Relaxed structures: Bi2Te2Se

In Bi2Te2Se, one Te atom in 14 was replaced by Si, Cl or Ge. All runs used one cell of 35 atoms, in which the atoms and the lattice relaxed.

Bi2Te2Se (R-3m), relaxed in r2SCAN+D3(BJ)-ATM:
{"group": "R-3m", "cell": {"a": 4.308, "c": 31.148}, "sites": [["Bi", "6c", 0, 0, 0.3928], ["Se", "3a", 0, 0, 0], ["Te", "6c", 0, 0, 0.2177]]}

Si substituting for Te in Bi2Te2Se (R-3m), 1 in 14, relaxed in r2SCAN+D3(BJ):
{"group": "R3", "cell": {"a": 11.349, "c": 30.41}, "sites": [["Bi", "3a", 0, 0, 0.0369], ["Bi", "3a", 0, 0, 0.8215], ["Bi", "9b", 0.0453, 0.8182, 0.6931], ["Bi", "9b", 0.0506, 0.8104, 0.49], ["Bi", "9b", 0.1417, 0.4271, 0.0367], ["Bi", "9b", 0.1419, 0.43, 0.8225], ["Se", "3a", 0, 0, 0.4288], ["Se", "9b", 0.0459, 0.8098, 0.0968], ["Se", "9b", 0.1383, 0.4238, 0.4293], ["Si", "3a", 0, 0, 0.6457], ["Te", "3a", 0, 0, 0.2147], ["Te", "9b", 0.0477, 0.812, 0.88], ["Te", "9b", 0.0488, 0.8131, 0.3101], ["Te", "9b", 0.1422, 0.4309, 0.6435], ["Te", "9b", 0.1465, 0.4324, 0.2154]]}

Si substituting for Te in Bi2Te2Se (R-3m), 1 in 14, relaxed in rVV10:
{"group": "R3", "cell": {"a": 11.591, "c": 30.375}, "sites": [["Bi", "3a", 0, 0, 0.1084], ["Bi", "3a", 0, 0, 0.3211], ["Bi", "9b", 0.046, 0.8168, 0.9789], ["Bi", "9b", 0.0502, 0.8103, 0.7765], ["Bi", "9b", 0.1418, 0.4298, 0.1091], ["Bi", "9b", 0.1419, 0.4275, 0.3208], ["Se", "3a", 0, 0, 0.7145], ["Se", "9b", 0.0461, 0.8097, 0.3825], ["Se", "9b", 0.1388, 0.4245, 0.7148], ["Si", "3a", 0, 0, 0.9315], ["Te", "3a", 0, 0, 0.5022], ["Te", "9b", 0.0481, 0.8119, 0.1678], ["Te", "9b", 0.0488, 0.8127, 0.5936], ["Te", "9b", 0.1421, 0.4309, 0.927], ["Te", "9b", 0.1472, 0.4332, 0.5031]]}

Cl substituting for Te in Bi2Te2Se (R-3m), 1 in 14, relaxed in r2SCAN+D3(BJ):
{"group": "R3", "cell": {"a": 11.456, "c": 30.575}, "sites": [["Bi", "3a", 0, 0, 0.1793], ["Bi", "3a", 0, 0, 0.9674], ["Bi", "9b", 0.0455, 0.2369, 0.6327], ["Bi", "9b", 0.0478, 0.2407, 0.8435], ["Bi", "9b", 0.1365, 0.716, 0.9622], ["Bi", "9b", 0.1458, 0.7155, 0.1785], ["Cl", "3a", 0, 0, 0.3442], ["Se", "3a", 0, 0, 0.5714], ["Se", "9b", 0.0477, 0.2387, 0.2383], ["Se", "9b", 0.1336, 0.7051, 0.5741], ["Te", "3a", 0, 0, 0.7886], ["Te", "9b", 0.0488, 0.2356, 0.4545], ["Te", "9b", 0.0493, 0.2407, 0.022], ["Te", "9b", 0.1414, 0.7138, 0.355], ["Te", "9b", 0.1438, 0.7155, 0.7889]]}

Cl substituting for Te in Bi2Te2Se (R-3m), 1 in 14, relaxed in rVV10:
{"group": "R3", "cell": {"a": 11.678, "c": 30.391}, "sites": [["Bi", "3a", 0, 0, 0.6831], ["Bi", "3a", 0, 0, 0.8922], ["Bi", "9b", 0.0457, 0.237, 0.3484], ["Bi", "9b", 0.0475, 0.2407, 0.5564], ["Bi", "9b", 0.1372, 0.7159, 0.6777], ["Bi", "9b", 0.1455, 0.7151, 0.8914], ["Cl", "3a", 0, 0, 0.0608], ["Se", "3a", 0, 0, 0.2859], ["Se", "9b", 0.0476, 0.2388, 0.9527], ["Se", "9b", 0.134, 0.7049, 0.2884], ["Te", "3a", 0, 0, 0.5001], ["Te", "9b", 0.0484, 0.2349, 0.1659], ["Te", "9b", 0.0497, 0.2411, 0.7392], ["Te", "9b", 0.1414, 0.7142, 0.0721], ["Te", "9b", 0.1437, 0.7152, 0.5004]]}

Ge substituting for Te in Bi2Te2Se (R-3m), 1 in 14, relaxed in r2SCAN+D3(BJ):
{"group": "R3", "cell": {"a": 11.36, "c": 30.44}, "sites": [["Bi", "3a", 0, 0, 0.6774], ["Bi", "3a", 0, 0, 0.893], ["Bi", "9b", 0.0452, 0.2367, 0.5585], ["Bi", "9b", 0.0471, 0.2392, 0.3442], ["Bi", "9b", 0.1439, 0.7175, 0.891], ["Bi", "9b", 0.1487, 0.7126, 0.6874], ["Ge", "3a", 0, 0, 0.0694], ["Se", "3a", 0, 0, 0.2855], ["Se", "9b", 0.048, 0.2429, 0.9515], ["Se", "9b", 0.1429, 0.7127, 0.2843], ["Te", "3a", 0, 0, 0.4998], ["Te", "9b", 0.0443, 0.2352, 0.7373], ["Te", "9b", 0.0474, 0.2345, 0.1657], ["Te", "9b", 0.1454, 0.7144, 0.5011], ["Te", "9b", 0.1462, 0.7145, 0.0707]]}

Ge substituting for Te in Bi2Te2Se (R-3m), 1 in 14, relaxed in rVV10:
{"group": "R3", "cell": {"a": 11.602, "c": 30.377}, "sites": [["Bi", "3a", 0, 0, 0.0353], ["Bi", "3a", 0, 0, 0.8226], ["Bi", "9b", 0.0465, 0.8141, 0.6935], ["Bi", "9b", 0.0505, 0.8106, 0.4909], ["Bi", "9b", 0.141, 0.4279, 0.0351], ["Bi", "9b", 0.1422, 0.4299, 0.8234], ["Ge", "3a", 0, 0, 0.6433], ["Se", "3a", 0, 0, 0.4288], ["Se", "9b", 0.046, 0.8096, 0.0968], ["Se", "9b", 0.139, 0.4245, 0.4293], ["Te", "3a", 0, 0, 0.2165], ["Te", "9b", 0.0476, 0.8121, 0.3081], ["Te", "9b", 0.0481, 0.8119, 0.882], ["Te", "9b", 0.1425, 0.4314, 0.6414], ["Te", "9b", 0.1472, 0.4331, 0.2174]]}

Ge substituting for Te in Bi2Te2Se (R-3m), 1 in 14, relaxed in r2SCAN+D3(BJ)-ATM:
{"group": "R3", "cell": {"a": 11.377, "c": 30.558}, "sites": [["Bi", "3a", 0, 0, 0.2497], ["Bi", "3a", 0, 0, 0.4656], ["Bi", "9b", 0.0461, 0.8148, 0.1225], ["Bi", "9b", 0.0509, 0.8106, 0.9183], ["Bi", "9b", 0.1411, 0.4276, 0.4655], ["Bi", "9b", 0.1419, 0.43, 0.2509], ["Ge", "3a", 0, 0, 0.0745], ["Se", "3a", 0, 0, 0.8572], ["Se", "9b", 0.0464, 0.8099, 0.5253], ["Se", "9b", 0.1384, 0.4237, 0.8579], ["Te", "3a", 0, 0, 0.6426], ["Te", "9b", 0.0476, 0.812, 0.308], ["Te", "9b", 0.0478, 0.8128, 0.7392], ["Te", "9b", 0.1425, 0.4315, 0.0726], ["Te", "9b", 0.146, 0.4319, 0.6433]]}
